Computed properties of K2SrCdBiSb (I212121)

This crystal was built from K2CaCdSb2 (P-4m2) by replacing 50% of the Sb by Bi in an ordered pattern, then replacing Ca by Sr.

PBEsol: plane-wave DFT, gave the structure
HSE06: hybrid DFT, relaxed for itself
SevenNet-l3i5: machine-learned potential, relaxed for itself
r2SCAN: meta-GGA DFT, relaxed for itself

Computing times, on virtual CPUs of a shared AMD EPYC server
Method | k-points | One run
PBEsol | 4×4×4 | 1.8 min on 1 CPU
r2SCAN | 4×4×4 | 75 s on 1 CPU
HSE06 | 4×4×4 | 74 s on 6 CPUs
SevenNet-l3i5 | n/a | under 1 s on 1 CPU
One run is the wall time to compute the 12-atom cell from scratch, at fixed geometry with those k-points, plus any analysis of its bands, orbitals and charges, which differs between methods.

Spin-orbit coupling is left out of the properties listed below, though the crystal holds Bi and Sb.

data_K2SrCdBiSb
_symmetry_space_group_name_H-M 'I212121'
_symmetry_Int_Tables_number 24
_cell_length_a 7.18
_cell_length_b 7.185
_cell_length_c 16.99
_cell_angle_alpha 90
_cell_angle_beta 90
_cell_angle_gamma 90
loop_
_atom_site_label
_atom_site_fract_x
_atom_site_fract_y
_atom_site_fract_z
K1 0 0.25 0.6747
K2 0 0.25 0.1796
Sr1 0.25 0.4977 0
Cd1 0.25 0.9951 0
Bi1 0 0.25 0.8866
Sb1 0 0.25 0.3927

Band gap (eV): PBEsol gives 0.41, HSE06 gives 0.85, r2SCAN gives 0.72
Formation energy (eV/atom): PBEsol gives −0.559, HSE06 gives −0.651, SevenNet-l3i5 gives −0.590, r2SCAN gives −0.709
Volume per atom (Å³): PBEsol gives 36.52, HSE06 gives 38.12, SevenNet-l3i5 gives 38.12, r2SCAN gives 37.87
Bulk modulus (GPa): SevenNet-l3i5 gives 16, r2SCAN gives 20
Harmonic-mean electron mass (m_e): HSE06 gives 0.100, r2SCAN gives 0.105
Shear modulus (GPa): SevenNet-l3i5 gives 7, r2SCAN gives 11
Debye temperature from elasticity (K): SevenNet-l3i5 gives 124, r2SCAN gives 154

In PBEsol the gap is direct; the valence edge is mainly Bi p and Sb p.

At 0 K, PBEsol finds no imaginary vibration at the zone centre.